Relaxed structures: C5H8F4N2O

Hydrostatic pressure was applied to C5H8F4N2O. The atoms and the lattice relaxed at each pressure.

C5H8F4N2O (C2/c), relaxed in r2SCAN+D3(BJ):
{"group": "C2/c", "cell": {"a": 10.121, "b": 10.52, "c": 6.784, "beta": 106.21}, "sites": [["C", "4e", 0, 0.19, 0.25], ["C", "8f", 0.0113, 0.269, 0.0674], ["C", "8f", 0.1057, 0.0812, 0.3143], ["F", "8f", 0.121, 0.4272, 0.9499], ["F", "8f", 0.2426, 0.3039, 0.1953], ["H", "8f", 0.0356, 0.2091, 0.9508], ["H", "8f", 0.0839, 0.321, 0.5005], ["H", "8f", 0.1566, 0.0757, 0.4785], ["H", "8f", 0.1816, 0.0755, 0.2277], ["N", "8f", 0.1141, 0.3695, 0.1342], ["O", "4e", 0, 0.0149, 0.75]]}

C5H8F4N2O (C2/c), relaxed in rVV10:
{"group": "C2/c", "cell": {"a": 10.196, "b": 10.476, "c": 6.75, "beta": 106.24}, "sites": [["C", "4e", 0, 0.1891, 0.25], ["C", "8f", 0.0121, 0.2688, 0.0651], ["C", "8f", 0.1062, 0.0798, 0.3157], ["F", "8f", 0.1227, 0.4294, 0.9432], ["F", "8f", 0.2457, 0.3032, 0.1988], ["H", "8f", 0.0364, 0.2079, 0.9476], ["H", "8f", 0.0829, 0.3216, 0.5047], ["H", "8f", 0.1569, 0.074, 0.4818], ["H", "8f", 0.1819, 0.0741, 0.228], ["N", "8f", 0.1145, 0.371, 0.1335], ["O", "4e", 0, 0.0183, 0.75]]}

C5H8F4N2O (C2/c), at 0.5 GPa, relaxed in r2SCAN+D3(BJ):
{"group": "C2/c", "cell": {"a": 9.979, "b": 10.459, "c": 6.696, "beta": 106.59}, "sites": [["C", "4e", 0, 0.1903, 0.25], ["C", "8f", 0.0095, 0.2698, 0.0643], ["C", "8f", 0.1076, 0.081, 0.3139], ["F", "8f", 0.1203, 0.4283, 0.9441], ["F", "8f", 0.2448, 0.3045, 0.1937], ["H", "8f", 0.033, 0.2096, 0.9455], ["H", "8f", 0.0874, 0.3222, 0.5037], ["H", "8f", 0.1607, 0.0755, 0.4802], ["H", "8f", 0.1833, 0.0753, 0.2248], ["N", "8f", 0.1141, 0.3707, 0.1315], ["O", "4e", 0, 0.0157, 0.75]]}

C5H8F4N2O (C2/c), at 0.5 GPa, relaxed in rVV10:
{"group": "C2/c", "cell": {"a": 10.066, "b": 10.421, "c": 6.686, "beta": 106.48}, "sites": [["C", "4e", 0, 0.1895, 0.25], ["C", "8f", 0.0106, 0.2695, 0.0627], ["C", "8f", 0.1078, 0.0797, 0.3151], ["F", "8f", 0.1222, 0.4302, 0.9382], ["F", "8f", 0.2475, 0.304, 0.1976], ["H", "8f", 0.0344, 0.2082, 0.9437], ["H", "8f", 0.0859, 0.3225, 0.5071], ["H", "8f", 0.1604, 0.0739, 0.4826], ["H", "8f", 0.1835, 0.074, 0.2253], ["N", "8f", 0.1145, 0.3721, 0.131], ["O", "4e", 0, 0.0189, 0.75]]}

C5H8F4N2O (C2/c), at 1 GPa, relaxed in r2SCAN+D3(BJ):
{"group": "C2/c", "cell": {"a": 9.874, "b": 10.397, "c": 6.643, "beta": 106.83}, "sites": [["C", "4e", 0, 0.1904, 0.25], ["C", "8f", 0.0083, 0.2703, 0.0623], ["C", "8f", 0.109, 0.0806, 0.3135], ["F", "8f", 0.1199, 0.4292, 0.9402], ["F", "8f", 0.2463, 0.3051, 0.1931], ["H", "8f", 0.0313, 0.2097, 0.9424], ["H", "8f", 0.0899, 0.323, 0.5057], ["H", "8f", 0.1636, 0.0752, 0.4812], ["H", "8f", 0.1847, 0.0749, 0.2228], ["N", "8f", 0.1142, 0.3718, 0.1297], ["O", "4e", 0, 0.0167, 0.75]]}

C5H8F4N2O (C2/c), at 1 GPa, relaxed in rVV10:
{"group": "C2/c", "cell": {"a": 9.964, "b": 10.371, "c": 6.637, "beta": 106.68}, "sites": [["C", "4e", 0, 0.1897, 0.25], ["C", "8f", 0.0092, 0.27, 0.0607], ["C", "8f", 0.1091, 0.0795, 0.3143], ["F", "8f", 0.1217, 0.4307, 0.9341], ["F", "8f", 0.2488, 0.3046, 0.1967], ["H", "8f", 0.0325, 0.2083, 0.9405], ["H", "8f", 0.0885, 0.3233, 0.5089], ["H", "8f", 0.1635, 0.0738, 0.4829], ["H", "8f", 0.1846, 0.0738, 0.2225], ["N", "8f", 0.1143, 0.3731, 0.1288], ["O", "4e", 0, 0.0196, 0.75]]}

C5H8F4N2O (C2/c), at 1.5 GPa, relaxed in r2SCAN+D3(BJ):
{"group": "C2/c", "cell": {"a": 9.792, "b": 10.345, "c": 6.595, "beta": 106.99}, "sites": [["C", "4e", 0, 0.1906, 0.25], ["C", "8f", 0.0073, 0.2709, 0.0606], ["C", "8f", 0.11, 0.0804, 0.3131], ["F", "8f", 0.1198, 0.4298, 0.9368], ["F", "8f", 0.2476, 0.3056, 0.1925], ["H", "8f", 0.0299, 0.2099, 0.9394], ["H", "8f", 0.0918, 0.3239, 0.5073], ["H", "8f", 0.166, 0.0749, 0.4819], ["H", "8f", 0.1857, 0.0747, 0.2208], ["N", "8f", 0.1143, 0.3727, 0.1281], ["O", "4e", 0, 0.0174, 0.75]]}

C5H8F4N2O (C2/c), at 1.5 GPa, relaxed in rVV10:
{"group": "C2/c", "cell": {"a": 9.885, "b": 10.33, "c": 6.596, "beta": 106.83}, "sites": [["C", "4e", 0, 0.1898, 0.25], ["C", "8f", 0.0083, 0.2705, 0.0592], ["C", "8f", 0.1102, 0.0793, 0.3138], ["F", "8f", 0.1215, 0.4312, 0.9312], ["F", "8f", 0.2499, 0.3049, 0.1962], ["H", "8f", 0.0311, 0.2085, 0.938], ["H", "8f", 0.0904, 0.3239, 0.5103], ["H", "8f", 0.1657, 0.0737, 0.4833], ["H", "8f", 0.1855, 0.0736, 0.2206], ["N", "8f", 0.1143, 0.3737, 0.1274], ["O", "4e", 0, 0.0202, 0.75]]}

C5H8F4N2O (C2/c), at 2 GPa, relaxed in r2SCAN+D3(BJ):
{"group": "C2/c", "cell": {"a": 9.726, "b": 10.305, "c": 6.55, "beta": 107.13}, "sites": [["C", "4e", 0, 0.1907, 0.25], ["C", "8f", 0.0066, 0.2712, 0.0592], ["C", "8f", 0.1109, 0.0802, 0.3131], ["F", "8f", 0.1198, 0.4304, 0.9344], ["F", "8f", 0.2487, 0.3058, 0.1922], ["H", "8f", 0.0289, 0.21, 0.9369], ["H", "8f", 0.0932, 0.3246, 0.5089], ["H", "8f", 0.1677, 0.0748, 0.4829], ["H", "8f", 0.1865, 0.0745, 0.2196], ["N", "8f", 0.1145, 0.3732, 0.1271], ["O", "4e", 0, 0.018, 0.75]]}

C5H8F4N2O (C2/c), at 2 GPa, relaxed in rVV10:
{"group": "C2/c", "cell": {"a": 9.82, "b": 10.295, "c": 6.555, "beta": 106.93}, "sites": [["C", "4e", 0, 0.1901, 0.25], ["C", "8f", 0.0075, 0.2709, 0.0578], ["C", "8f", 0.111, 0.0793, 0.3135], ["F", "8f", 0.1215, 0.4317, 0.9285], ["F", "8f", 0.2491, 0.1948, 0.8041], ["H", "8f", 0.0301, 0.2087, 0.9356], ["H", "8f", 0.0919, 0.3246, 0.5117], ["H", "8f", 0.1675, 0.0737, 0.484], ["H", "8f", 0.1862, 0.0736, 0.2191], ["N", "8f", 0.1143, 0.3744, 0.1262], ["O", "4e", 0, 0.0206, 0.75]]}
